Crystal record: AgPt2Ga (I4/mmm)

AgPt2Ga was modelled from MgPt2Ga (Fmmm) by replacing Mg by Ag.

r2SCAN: meta-GGA DFT (our DFT code), gave the structure
PBEsol: plane-wave DFT (our DFT code), relaxed for itself

Computing times, on virtual CPUs of a shared AMD EPYC server
Method | k-points | One run
r2SCAN (our DFT code) | 11×11×11 | 38 s on 1 CPU
r2SCAN (VASP) | 11×11×11 | not given
PBEsol (our DFT code) | 11×11×11 | 32 s on 1 CPU
MS2 (VASP) | 11×11×11 | not given
mBEEF (VASP) | 11×11×11 | not given
HSE06 (our DFT code) | 9×9×9 | 32 s on 6 CPUs
HISS (our DFT code) | 9×9×9 | 38 s on 6 CPUs
One run is the wall time to compute the 4-atom cell from scratch, at fixed geometry with those k-points, plus any analysis of its bands, orbitals and charges, which differs between methods.

A machine-learned potential finds that this structure, once disturbed, distorts and gains at least 15 meV per atom. The plasma energy is the unscreened one, from the bands' slopes on the Fermi surface, which was sampled on a fine grid of its own, and not on the k-mesh. It is not the plasmon's energy, which is shifted by transitions between bands. Among metals that have been measured, Drude fits to optical data mostly come within 10% of such values for simple and noble metals. They are up to about 40% lower for transition metals and their compounds, and lower still for strongly correlated ones. The mean over directions is a root mean square. Spin-orbit coupling can matter with Pt: in tests on metals with 5d elements, it lowered the plasma energy by 5% typically and 17% at most. The product ρλ of resistivity and mean free path follows from the Fermi surface alone, which was sampled on a fine grid of its own, and not on the k-mesh. It assumes one mean free path λ for all electrons, and gives neither ρ nor λ by itself. The smaller it is, the less resistivity a thin film's or wire's surfaces add. As a guide to real films it is rough: among metals that have been measured, fits to resistivity against thickness match it for some, and are larger for most, at times tenfold. The mean over directions is a harmonic one, and can be far from the value in any one direction: here the values in the basal plane and along c differ by a factor of up to 1.6. Spin-orbit coupling can matter with Pt: in tests on W and Pt, it raised ρλ by 10 to 25%.

Tetragonal, I4/mmm (No. 139), with a = 4.096 Å, c = 7.313 Å
Ag 2a (0, 0, 0)
Ga 2b (0, 0, 1/2)
Pt 4d (0, 1/2, 1/4)

Formation energy (eV/atom): r2SCAN gives −0.341, PBEsol gives −0.332
Volume per atom (Å³): r2SCAN gives 15.33, PBEsol gives 15.07
Drude plasma energy (mean over directions), in eV: r2SCAN gives 7.07, PBEsol gives 6.93
Resistivity times mean free path, ρλ (mean over directions), in 10⁻¹⁶ Ω m²: r2SCAN gives 11.1, PBEsol gives 10.8

It has no band gap in r2SCAN. It has none in HSE06 or HISS either.

At 0 K, PBEsol finds it unstable against strain.